Relaxed structures from a DFT study of interstitial W in Si (Fd-3m); neutral

They can include metastable forms, forms that only their symmetry keeps from distorting, and reference structures, such as a clean host or a free molecule. Many lattices were held, and may come from another functional.

A supercell with the defect (64 Si and 1 W atoms), relaxed in r2SCAN:
65
Lattice="0 0 10.8796 0 -10.8796 0 10.8796 0 0" pbc="T T T"
Si 0.706 -10.199 0.68
Si 6.093 -10.2 0.68
W 8.84 -10.2 0.68
Si 3.4 -7.486 0.68
Si 8.84 -7.453 0.68
Si 0.674 -4.76 0.68
Si 6.126 -4.76 0.68
Si 8.84 -2.067 0.68
Si 3.4 -2.034 0.68
Si 4.766 -8.833 2.047
Si 2.046 -6.113 2.028
Si 7.473 -6.126 2.047
Si 4.753 -3.407 2.028
Si 10.206 -3.394 2.047
Si 2.033 -0.687 2.047
Si 10.248 -8.791 2.089
Si 7.431 -0.729 2.089
Si 3.4 -10.2 3.394
Si 8.84 -10.2 3.427
Si 6.114 -7.474 3.406
Si 0.71 -7.45 3.43
Si 3.4 -4.76 3.401
Si 8.84 -4.76 3.394
Si 6.09 -2.07 3.43
Si 0.686 -2.046 3.406
Si 2.046 -8.852 4.767
Si 7.473 -8.833 4.754
Si 4.759 -6.119 4.761
Si 10.188 -6.113 4.767
Si 2.041 -3.401 4.761
Si 7.491 -3.407 4.767
Si 4.753 -0.668 4.766
Si 10.206 -0.687 4.754
Si 0.674 -10.2 6.12
Si 6.126 -10.2 6.12
Si 3.4 -7.479 6.12
Si 8.84 -7.486 6.12
Si 0.681 -4.76 6.12
Si 6.119 -4.76 6.12
Si 3.4 -2.041 6.12
Si 8.84 -2.034 6.12
Si 4.753 -8.852 7.473
Si 10.206 -8.833 7.486
Si 2.041 -6.119 7.479
Si 7.491 -6.113 7.473
Si 4.759 -3.401 7.479
Si 10.188 -3.406 7.473
Si 2.047 -0.668 7.473
Si 7.473 -0.687 7.486
Si 3.4 -10.2 8.846
Si 8.84 -10.2 8.814
Si 0.686 -7.474 8.834
Si 6.09 -7.45 8.81
Si 3.4 -4.76 8.839
Si 8.84 -4.76 8.846
Si 0.71 -2.07 8.81
Si 6.114 -2.046 8.834
Si 2.034 -8.833 10.193
Si 7.431 -8.791 10.151
Si 4.753 -6.113 10.211
Si 10.206 -6.126 10.193
Si 2.046 -3.406 10.211
Si 7.473 -3.394 10.193
Si 4.766 -0.687 10.193
Si 10.249 -0.729 10.151

A supercell with the defect (216 Si and 1 W atoms), relaxed in r2SCAN:
217
Lattice="0 0 16.3194 0 -16.3194 0 16.3194 0 0" pbc="T T T"
Si 0.708 -15.638 0.681
Si 6.12 -15.64 0.68
Si 11.534 -15.646 0.673
W 14.283 -15.643 0.676
Si 3.4 -12.922 0.674
Si 8.84 -12.923 0.685
Si 14.286 -12.894 0.674
Si 0.678 -10.199 0.673
Si 6.12 -10.2 0.68
Si 11.563 -10.2 0.685
Si 3.4 -7.48 0.68
Si 8.84 -7.48 0.68
Si 14.28 -7.479 0.68
Si 0.677 -4.76 0.686
Si 6.12 -4.76 0.68
Si 11.562 -4.76 0.674
Si 14.279 -2.068 0.681
Si 3.4 -2.037 0.685
Si 8.839 -2.038 0.673
Si 4.757 -14.281 2.039
Si 10.209 -14.274 2.045
Si 7.478 -11.56 2.041
Si 12.914 -11.569 2.045
Si 2.048 -11.55 2.029
Si 4.761 -8.838 2.04
Si 10.2 -8.838 2.041
Si 15.638 -8.842 2.038
Si 2.04 -6.121 2.041
Si 7.478 -6.121 2.04
Si 12.921 -6.116 2.039
Si 4.761 -3.399 2.041
Si 10.19 -3.408 2.028
Si 15.648 -3.392 2.049
Si 2.032 -0.688 2.049
Si 7.482 -0.678 2.038
Si 15.69 -14.23 2.09
Si 12.87 -0.73 2.09
Si 3.4 -15.646 3.398
Si 8.84 -15.634 3.396
Si 14.286 -15.646 3.426
Si 0.709 -12.887 3.432
Si 6.117 -12.921 3.399
Si 11.555 -12.915 3.405
Si 3.403 -10.197 3.4
Si 8.839 -10.199 3.399
Si 14.274 -10.2 3.396
Si 0.679 -7.482 3.399
Si 6.12 -7.48 3.4
Si 11.561 -7.477 3.399
Si 3.402 -4.762 3.399
Si 8.837 -4.763 3.4
Si 14.286 -4.76 3.398
Si 11.527 -2.069 3.432
Si 0.69 -2.05 3.408
Si 6.123 -2.039 3.399
Si 2.048 -14.291 4.77
Si 7.478 -14.278 4.76
Si 12.914 -14.274 4.751
Si 4.76 -11.56 4.76
Si 10.197 -11.556 4.763
Si 15.627 -11.548 4.771
Si 2.039 -8.839 4.76
Si 7.479 -8.839 4.76
Si 12.919 -8.838 4.76
Si 4.76 -6.12 4.76
Si 10.2 -6.12 4.76
Si 15.64 -6.121 4.761
Si 2.045 -3.405 4.765
Si 7.479 -3.399 4.76
Si 12.931 -3.408 4.77
Si 4.761 -0.68 4.761
Si 10.189 -0.667 4.771
Si 15.65 -0.691 4.754
Si 0.679 -15.646 6.121
Si 6.12 -15.64 6.12
Si 11.563 -15.634 6.12
Si 3.403 -12.919 6.122
Si 8.839 -12.92 6.121
Si 14.274 -12.923 6.12
Si 0.681 -10.195 6.124
Si 6.12 -10.2 6.12
Si 11.56 -10.199 6.121
Si 3.4 -7.48 6.12
Si 8.84 -7.48 6.12
Si 14.28 -7.48 6.12
Si 0.681 -4.762 6.121
Si 6.12 -4.76 6.12
Si 11.559 -4.763 6.122
Si 3.402 -2.041 6.121
Si 8.835 -2.041 6.124
Si 14.286 -2.038 6.121
Si 4.761 -14.28 7.482
Si 10.2 -14.278 7.482
Si 15.638 -14.281 7.478
Si 2.039 -11.56 7.48
Si 7.479 -11.559 7.48
Si 12.919 -11.56 7.482
Si 4.759 -8.839 7.48
Si 10.199 -8.839 7.48
Si 15.638 -8.837 7.483
Si 2.04 -6.12 7.481
Si 7.48 -6.119 7.48
Si 12.92 -6.121 7.482
Si 4.76 -3.399 7.481
Si 10.2 -3.399 7.48
Si 15.641 -3.4 7.482
Si 2.04 -0.681 7.482
Si 7.477 -0.678 7.483
Si 12.921 -0.678 7.478
Si 3.4 -15.64 8.84
Si 8.84 -15.64 8.84
Si 14.28 -15.64 8.84
Si 0.679 -12.92 8.837
Si 6.12 -12.919 8.839
Si 11.561 -12.921 8.842
Si 3.4 -10.2 8.84
Si 8.84 -10.2 8.84
Si 14.28 -10.2 8.84
Si 0.681 -7.48 8.84
Si 6.12 -7.48 8.84
Si 11.559 -7.48 8.839
Si 3.4 -4.76 8.84
Si 8.84 -4.76 8.84
Si 14.28 -4.76 8.84
Si 0.68 -2.04 8.842
Si 6.12 -2.041 8.84
Si 11.56 -2.039 8.837
Si 2.039 -14.278 10.198
Si 7.478 -14.28 10.199
Si 12.921 -14.281 10.203
Si 4.76 -11.559 10.199
Si 10.2 -11.56 10.2
Si 15.64 -11.559 10.199
Si 2.04 -8.839 10.2
Si 7.48 -8.839 10.2
Si 12.92 -8.838 10.199
Si 4.759 -6.119 10.2
Si 10.199 -6.12 10.199
Si 15.638 -6.121 10.199
Si 2.039 -3.399 10.2
Si 7.479 -3.399 10.199
Si 12.918 -3.399 10.198
Si 4.761 -0.678 10.199
Si 10.199 -0.68 10.199
Si 15.638 -0.678 10.203
Si 0.677 -15.634 11.559
Si 6.12 -15.64 11.559
Si 11.562 -15.646 11.559
Si 3.402 -12.92 11.557
Si 8.837 -12.919 11.557
Si 14.286 -12.922 11.559
Si 0.681 -10.198 11.558
Si 6.12 -10.2 11.56
Si 11.559 -10.197 11.557
Si 3.4 -7.48 11.559
Si 8.84 -7.48 11.56
Si 14.28 -7.48 11.559
Si 0.68 -4.763 11.556
Si 6.12 -4.76 11.559
Si 11.56 -4.762 11.557
Si 3.403 -2.04 11.556
Si 8.838 -2.041 11.558
Si 14.274 -2.037 11.559
Si 4.761 -14.278 12.92
Si 10.19 -14.291 12.911
Si 15.647 -14.27 12.927
Si 2.045 -11.555 12.915
Si 7.479 -11.56 12.92
Si 12.931 -11.55 12.911
Si 4.76 -8.839 12.92
Si 10.2 -8.839 12.92
Si 15.641 -8.837 12.919
Si 2.039 -6.12 12.92
Si 7.479 -6.12 12.92
Si 12.918 -6.121 12.92
Si 4.76 -3.399 12.92
Si 10.195 -3.405 12.914
Si 15.627 -3.409 12.91
Si 2.049 -0.667 12.91
Si 7.477 -0.681 12.919
Si 12.91 -0.688 12.927
Si 0.71 -2.07 14.25
Si 3.4 -15.634 14.282
Si 8.839 -15.646 14.281
Si 14.278 -15.639 14.252
Si 0.69 -12.912 14.27
Si 6.122 -12.92 14.28
Si 11.527 -12.887 14.25
Si 3.402 -10.198 14.279
Si 8.835 -10.195 14.279
Si 14.286 -10.199 14.281
Si 0.68 -7.477 14.28
Si 6.12 -7.48 14.279
Si 11.56 -7.482 14.28
Si 3.403 -4.763 14.279
Si 8.838 -4.762 14.279
Si 14.274 -4.76 14.282
Si 6.117 -2.04 14.28
Si 11.552 -2.049 14.27
Si 2.032 -14.27 15.632
Si 7.482 -14.281 15.641
Si 12.87 -14.23 15.589
Si 4.761 -11.559 15.639
Si 15.65 -11.566 15.629
Si 2.04 -8.837 15.638
Si 7.477 -8.837 15.641
Si 12.921 -8.842 15.641
Si 4.761 -6.121 15.641
Si 10.199 -6.121 15.639
Si 15.638 -6.117 15.641
Si 7.477 -3.4 15.638
Si 12.91 -3.392 15.631
Si 4.757 -0.678 15.641
Si 10.206 -0.691 15.629
Si 15.686 -0.726 15.593
Si 10.189 -11.548 15.652
Si 2.049 -3.409 15.652

A supercell with the defect (64 Si and 1 W atoms), relaxed in HSE06 with r2SCAN's correction to the forces for the k-mesh:
65
Lattice="0 0 10.8634 0 -10.8634 0 10.8634 0 0" pbc="T T T"
Si 0.705 -10.186 0.678
Si 6.087 -10.185 0.679
W 8.827 -10.185 0.679
Si 3.397 -7.477 0.678
Si 8.827 -7.444 0.679
Si 0.673 -4.754 0.679
Si 6.119 -4.755 0.678
Si 8.828 -2.063 0.678
Si 3.396 -2.031 0.679
Si 4.76 -8.819 2.045
Si 2.043 -6.104 2.025
Si 7.462 -6.117 2.045
Si 4.746 -3.401 2.025
Si 10.19 -3.387 2.045
Si 2.029 -0.684 2.044
Si 10.231 -8.778 2.086
Si 7.42 -0.725 2.086
Si 3.397 -10.185 3.387
Si 8.827 -10.185 3.42
Si 6.107 -7.464 3.399
Si 0.711 -7.44 3.424
Si 3.396 -4.754 3.394
Si 8.828 -4.754 3.387
Si 6.082 -2.069 3.424
Si 0.685 -2.043 3.399
Si 7.461 -8.819 4.747
Si 10.19 -0.684 4.747
Si 2.043 -8.838 4.76
Si 4.751 -6.109 4.755
Si 10.172 -6.104 4.76
Si 2.037 -3.395 4.755
Si 7.481 -3.401 4.76
Si 4.746 -0.666 4.76
Si 0.673 -10.185 6.11
Si 6.119 -10.185 6.109
Si 3.396 -7.47 6.11
Si 8.828 -7.477 6.11
Si 0.681 -4.754 6.11
Si 6.112 -4.754 6.11
Si 3.396 -2.038 6.11
Si 8.827 -2.031 6.11
Si 4.746 -8.838 7.463
Si 10.19 -8.82 7.477
Si 2.037 -6.109 7.469
Si 7.48 -6.104 7.463
Si 4.751 -3.395 7.469
Si 10.171 -3.4 7.463
Si 2.043 -0.666 7.463
Si 7.462 -0.684 7.477
Si 3.396 -10.185 8.833
Si 8.828 -10.186 8.802
Si 0.685 -7.465 8.821
Si 6.082 -7.44 8.795
Si 3.396 -4.754 8.825
Si 8.827 -4.754 8.833
Si 0.711 -2.069 8.795
Si 6.107 -2.043 8.821
Si 7.42 -8.778 10.139
Si 10.233 -0.727 10.137
Si 2.029 -8.819 10.18
Si 4.746 -6.104 10.197
Si 10.19 -6.117 10.179
Si 2.042 -3.4 10.198
Si 7.461 -3.387 10.18
Si 4.759 -0.684 10.179

A supercell with the defect (64 Si and 1 W atoms), relaxed in PBEsol with r2SCAN's correction to the forces for the k-mesh:
65
Lattice="0 0 10.8716 0 -10.8716 0 10.8716 0 0" pbc="T T T"
Si 0.699 -10.19 0.682
Si 6.103 -10.199 0.673
W 8.834 -10.192 0.68
Si 3.397 -7.486 0.68
Si 8.84 -7.462 0.673
Si 0.671 -4.758 0.678
Si 6.127 -4.756 0.68
Si 8.831 -2.058 0.682
Si 3.4 -2.029 0.679
Si 4.768 -8.83 2.042
Si 2.043 -6.108 2.027
Si 7.472 -6.127 2.041
Si 4.749 -3.402 2.027
Si 10.198 -3.386 2.047
Si 2.027 -0.685 2.046
Si 10.253 -8.776 2.096
Si 7.417 -0.74 2.096
Si 3.397 -10.192 3.386
Si 8.84 -10.199 3.41
Si 6.114 -7.473 3.399
Si 0.712 -7.434 3.438
Si 3.401 -4.76 3.398
Si 8.833 -4.756 3.386
Si 6.075 -2.07 3.438
Si 0.69 -2.049 3.403
Si 7.471 -8.83 4.745
Si 10.201 -0.688 4.746
Si 2.043 -8.845 4.764
Si 4.758 -6.117 4.755
Si 10.172 -6.103 4.769
Si 2.041 -3.399 4.759
Si 7.486 -3.402 4.764
Si 4.744 -0.659 4.769
Si 0.671 -10.194 6.114
Si 6.127 -10.192 6.116
Si 3.401 -7.474 6.112
Si 8.833 -7.486 6.116
Si 0.682 -4.756 6.116
Si 6.115 -4.76 6.112
Si 3.397 -2.041 6.116
Si 8.835 -2.029 6.114
Si 4.749 -8.845 7.47
Si 10.198 -8.825 7.486
Si 2.041 -6.113 7.472
Si 7.486 -6.108 7.47
Si 4.754 -3.399 7.472
Si 10.176 -3.403 7.469
Si 2.045 -0.663 7.469
Si 7.467 -0.685 7.486
Si 3.4 -10.193 8.843
Si 8.831 -10.19 8.814
Si 0.69 -7.469 8.823
Si 6.076 -7.434 8.802
Si 3.397 -4.756 8.831
Si 8.835 -4.758 8.843
Si 0.715 -2.074 8.798
Si 6.11 -2.049 8.823
Si 7.417 -8.776 10.132
Si 10.244 -0.732 10.141
Si 2.028 -8.825 10.186
Si 4.744 -6.103 10.213
Si 10.201 -6.126 10.184
Si 2.045 -3.403 10.209
Si 7.466 -3.386 10.187
Si 4.767 -0.688 10.184
